UNiPt4 (F-43m)

UNiPt4 was built from UPt5 (F-43m) by replacing 20% of the Pt by Ni in an ordered pattern.

Method
Structure relaxed by PBEsol in the program VASP. Also run on that structure: the hybrid HSE06 (our DFT code).

Computing times, on virtual CPUs of a shared AMD EPYC server
Method | k-points | One run
PBEsol (VASP) | 8×8×8 | not given
r2SCAN-L (VASP) | 8×8×8 | not given
r2SCAN (our DFT code) | 8×8×8 | 34 s on 1 CPU
HISS (our DFT code) | 8×8×8 | 92 s on 16 CPUs
HSE06 (our DFT code) | 8×8×8 | 55 s on 16 CPUs
One run is the wall time to compute the 6-atom cell from scratch, at fixed geometry with those k-points, plus any analysis of its bands, orbitals and charges, which differs between methods.

A machine-learned potential finds that this structure, once disturbed, distorts and gains at least 16 meV per atom. The properties listed below are for a state with no moment on Ni. Spin-orbit coupling is left out of the properties listed below, though it is strong in a 5f shell. Spin-orbit coupling splits 5f bands by about 1 eV, so the gaps, masses and densities of states of a method without it are rough. PBEsol: Without a Hubbard U, the 5f levels lie too near the Fermi level, and PBEsol's volumes for magnetic 5f compounds are typically 4 to 5% below the measured ones. HSE06: A partly filled 5f shell can settle in one of several states, which need not be the lowest, nor the same in every cell. HSE06 tends to make a metal's bands too wide and its moments too large, so a GGA is often nearer to measurement. The density of states is a broadened average over interpolated bands, and can be 20% or more from the value at the Fermi level itself.

Structure
The crystal is cubic (F-43m). Its primitive cell in extended XYZ format, in Å:
6
Lattice="0 3.6717 3.6717 3.6717 0 3.6717 3.6717 3.6717 0" pbc="T T T"
Ni 5.508 5.508 5.508
Pt 4.586 2.758 4.586
Pt 2.758 4.586 4.586
Pt 2.758 2.758 2.758
Pt 4.586 4.586 2.758
U 0 0 0

Stability
At 0 K, r2SCAN in our DFT code finds it unstable, with imaginary vibration at the zone centre (down to 33i cm⁻¹).

Properties
Property | Method and value
Formation energy (eV/atom) | PBEsol gives −0.379
Volume per atom (Å³) | PBEsol gives 16.50
Density of states within 0.4 eV of E_F (states/eV per atom) | PBEsol gives 1.48, HSE06 gives 0.77

It has no band gap in PBEsol, and the states at the Fermi level are mainly U f. It has none in HISS or HSE06 either. rVV10 in our DFT code disagrees on the density of states within 0.4 eV of E_F, giving 1.96 states/eV per atom.